Relaxed structures: TaCl3Br

One point defect at a time was put into TaCl3Br: Cl vacancy (1-fold site); Br vacancy; Br interstitial. The perfect cell has 30 atoms. Its lattice was held, and the atoms relaxed.

TaCl3Br (Immm), relaxed in r2SCAN+D3(BJ):
{"group": "Immm", "cell": {"a": 6.858, "b": 8.135, "c": 9.341}, "sites": [["Br", "4i", 0, 0, 0.221], ["Cl", "4j", 0, 0.5, 0.3233], ["Cl", "8n", 0.2434, 0.2828, 0], ["Ta", "4e", 0.2201, 0, 0]]}

TaCl3Br (Immm), relaxed in rVV10:
{"group": "Immm", "cell": {"a": 6.948, "b": 8.124, "c": 9.199}, "sites": [["Br", "4i", 0, 0, 0.2275], ["Cl", "4j", 0, 0.5, 0.3178], ["Cl", "8n", 0.2424, 0.2863, 0], ["Ta", "4e", 0.2207, 0, 0]]}

A neutral Cl vacancy (1-fold site) in TaCl3Br (Immm), 30-atom cell, spin-polarized, relaxed in r2SCAN+D3(BJ):
29
Lattice="0 -8.1346 0 0 0 9.3405 -10.2876 -4.0673 4.6703" pbc="T T T"
Cl -3.371 -8.056 1.638
Br -3.466 -4.035 2.616
Cl -0.001 -4.041 3.037
Cl -5.154 -9.837 4.67
Cl -8.731 -6.712 4.67
Cl -5.198 -6.289 4.67
Cl -1.802 -6.345 4.67
Ta -8.861 -4.471 4.67
Ta -4.97 -4.001 4.67
Ta -1.937 -4.043 4.67
Cl -1.797 -1.743 4.67
Cl -6.992 -3.954 6.262
Cl -0.001 -4.041 6.303
Br -3.466 -4.035 6.725
Br -10.232 -4.187 6.78
Br -6.826 -8.104 7.284
Cl -3.371 -8.056 7.703
Cl -8.513 -10.41 9.341
Ta -1.387 -8.194 9.341
Ta -8.343 -8.111 9.341
Ta -5.281 -8.079 9.341
Cl -1.336 -5.85 9.341
Cl -8.501 -5.811 9.341
Cl -5.18 -5.772 9.341
Cl -1.751 -2.354 9.341
Cl -5.175 -2.246 9.341
Br -6.826 -8.104 11.397
Br -10.232 -4.187 11.901
Cl -6.992 -3.954 12.419

A neutral Cl vacancy (1-fold site) in TaCl3Br (Immm), 30-atom cell, spin-polarized, relaxed in rVV10:
29
Lattice="0 -8.1241 0 0 0 9.1993 -10.4226 -4.0621 4.5997" pbc="T T T"
Cl -3.419 -8.025 1.665
Br -3.503 -4.047 2.51
Cl -5.192 -9.797 4.6
Cl -8.865 -6.731 4.6
Cl -1.828 -6.385 4.6
Cl -5.273 -6.31 4.6
Ta -8.962 -4.472 4.6
Ta -1.96 -4.053 4.6
Ta -5.018 -3.997 4.6
Cl -1.808 -1.726 4.6
Cl -7.092 -3.93 6.206
Br -10.36 -4.141 6.725
Br -3.503 -4.047 6.689
Br -6.921 -8.111 7.111
Cl -10.42 -8.122 7.538
Cl -3.419 -8.025 7.534
Cl -8.607 -10.445 9.199
Ta -8.46 -8.117 9.199
Ta -5.355 -8.068 9.199
Ta -1.428 -8.15 9.199
Cl -8.613 -5.792 9.199
Cl -1.372 -5.783 9.199
Cl -5.276 -5.735 9.199
Cl -5.229 -2.27 9.199
Cl -1.77 -2.348 9.199
Cl -10.42 -8.122 10.861
Br -6.921 -8.111 11.288
Br -10.36 -4.141 11.674
Cl -7.092 -3.93 12.192

A neutral Br vacancy in TaCl3Br (Immm), 30-atom cell, spin-polarized, relaxed in r2SCAN+D3(BJ):
{"group": "Imm2", "cell": {"a": 8.135, "b": 20.575, "c": 9.341}, "sites": [["Br", "2a", 0, 0, 0.2297], ["Br", "4d", 0, 0.3319, 0.2211], ["Br", "4d", 0, 0.3328, 0.7805], ["Cl", "2b", 0, 0.5, 0.1768], ["Cl", "2b", 0, 0.5, 0.8255], ["Cl", "4d", 0, 0.1638, 0.8243], ["Cl", "4d", 0, 0.1665, 0.1831], ["Cl", "8e", 0.2173, 0.2492, 0.5009], ["Cl", "8e", 0.2174, 0.0857, 0.5056], ["Cl", "8e", 0.2204, 0.4219, 0.4824], ["Ta", "4d", 0, 0.072, 0.008], ["Ta", "4d", 0, 0.2581, 0.0013], ["Ta", "4d", 0, 0.406, 0.0017]]}

A neutral Br vacancy in TaCl3Br (Immm), 30-atom cell, spin-polarized, relaxed in rVV10:
{"group": "Imm2", "cell": {"a": 8.124, "b": 20.845, "c": 9.199}, "sites": [["Br", "2a", 0, 0, 0.7641], ["Br", "4d", 0, 0.3319, 0.7731], ["Br", "4d", 0, 0.3331, 0.2266], ["Cl", "2b", 0, 0.5, 0.1806], ["Cl", "2b", 0, 0.5, 0.8178], ["Cl", "4d", 0, 0.1635, 0.1818], ["Cl", "4d", 0, 0.167, 0.8115], ["Cl", "8e", 0.2138, 0.2487, 0.5002], ["Cl", "8e", 0.2139, 0.0856, 0.4933], ["Cl", "8e", 0.2168, 0.4221, 0.5173], ["Ta", "4d", 0, 0.0721, 0.9925], ["Ta", "4d", 0, 0.2579, 0.9992], ["Ta", "4d", 0, 0.4063, 0.9987]]}

A neutral Br interstitial in TaCl3Br (Immm), 30-atom cell, spin-polarized, relaxed in r2SCAN+D3(BJ):
31
Lattice="0 -8.1346 0 0 0 9.3405 -10.2876 -4.0673 4.6703" pbc="T T T"
Cl -3.487 -8.113 1.732
Br -0.089 -7.774 1.976
Br -3.348 -3.878 2.641
Cl -6.674 -3.519 3.048
Cl -0.014 -4.385 3.058
Ta -8.639 -4.093 4.547
Cl -5.243 -6.077 4.576
Cl -8.699 -9.858 4.703
Cl -1.978 -6.432 4.68
Ta -1.874 -4.115 4.705
Ta -4.851 -3.799 4.697
Cl -1.506 -1.842 4.748
Cl -4.785 -9.617 4.777
Br -8.614 -6.234 5.835
Cl -6.774 -3.705 6.266
Br -3.385 -4.024 6.776
Br -6.829 -8.472 7.327
Br -0.265 -7.497 7.367
Cl -3.531 -8.016 7.72
Cl -8.546 -6.146 9.169
Cl -1.544 -2.038 9.247
Cl -8.483 -10.73 9.392
Ta -8.379 -8.412 9.37
Ta -5.416 -8.225 9.395
Ta -1.698 -7.874 9.383
Cl -5.348 -5.919 9.438
Cl -5.031 -2.371 9.411
Cl -1.958 -5.577 9.5
Cl -10.272 -8.356 11.011
Br -6.893 -8.341 11.446
Cl -8.652 -5.724 12.222

A neutral Br interstitial in TaCl3Br (Immm), 30-atom cell, spin-polarized, relaxed in rVV10:
31
Lattice="0 -8.1241 0 0 0 9.1993 -10.4226 -4.0621 4.5997" pbc="T T T"
Cl -3.537 -8.106 1.773
Br -0.082 -7.807 2.009
Br -3.391 -3.849 2.561
Cl -0.024 -4.411 2.971
Cl -5.309 -6.097 4.499
Ta -8.749 -4.073 4.458
Cl -8.835 -9.81 4.645
Cl -2.026 -6.451 4.608
Ta -1.893 -4.108 4.646
Ta -4.915 -3.792 4.644
Cl -4.822 -9.574 4.746
Cl -1.513 -1.81 4.692
Br -8.75 -6.295 5.666
Cl -6.875 -3.724 6.225
Br -3.426 -4.034 6.749
Br -6.906 -8.478 7.16
Br -0.301 -7.479 7.208
Cl -3.581 -7.99 7.567
Cl -8.658 -6.127 8.948
Cl -1.585 -2.079 9.102
Ta -8.489 -8.41 9.228
Cl -8.579 -10.754 9.26
Ta -5.483 -8.203 9.261
Ta -1.728 -7.879 9.259
Cl -5.424 -5.87 9.309
Cl -5.104 -2.387 9.276
Cl -1.967 -5.554 9.393
Cl -10.398 -8.338 10.899
Br -6.987 -8.31 11.338
Cl -8.734 -5.652 11.913
Cl -6.736 -3.467 12.17
